Pd6SiGe2 (P-6)

This crystal was modelled from Pd2Ge (P-62m) by replacing 33.3% of the Ge by Si in an ordered pattern.

The geometry is from PBEsol (our DFT code, 420 eV cutoff) under symmetry constraints. Values from the machine-learned potential PET-OMat-S follow a separate relaxation.

Computing times, on virtual CPUs of a shared Intel Xeon (Granite Rapids) server
Method | k-points | One run
PBEsol (our DFT code) | 6×6×9 | 2 min on 1 CPU
r2SCAN (VASP) | 6×6×9 | not given
PET-OMat-S | n/a | 1 s on 1 CPU
One run is the wall time to compute the 9-atom cell from scratch, at fixed geometry with those k-points, plus any analysis of its bands, orbitals and charges, which differs between methods.

The density of states is a broadened average over interpolated bands, and can be 20% or more from the value at the Fermi level itself.

data_Pd6SiGe2
_symmetry_space_group_name_H-M 'P-6'
_symmetry_Int_Tables_number 174
_cell_length_a 6.603
_cell_length_b 6.603
_cell_length_c 3.455
_cell_angle_alpha 90
_cell_angle_beta 90
_cell_angle_gamma 120
loop_
_atom_site_label
_atom_site_fract_x
_atom_site_fract_y
_atom_site_fract_z
Si1 0.6667 0.3333 0
Ge1 0.3333 0.6667 0
Ge2 0 0 0.5
Pd1 0.6176 0.0264 0.5
Pd2 0.0038 0.2718 0

At 0 K, PET-OMat-S finds no imaginary vibration in a supercell of 72 atoms. Its PBEsol energy of mixing from Pd2Ge and Pd2Si in the P31m structure is +7 meV/atom.

Formation energy (eV/atom): PBEsol gives −0.636, PET-OMat-S gives −0.578
Volume per atom (Å³): PBEsol gives 14.49, PET-OMat-S gives 15.15
Bulk modulus (GPa): PET-OMat-S gives 144
Density of states within 0.4 eV of E_F (states/eV per atom): PBEsol gives 0.22

It has no band gap in PBEsol.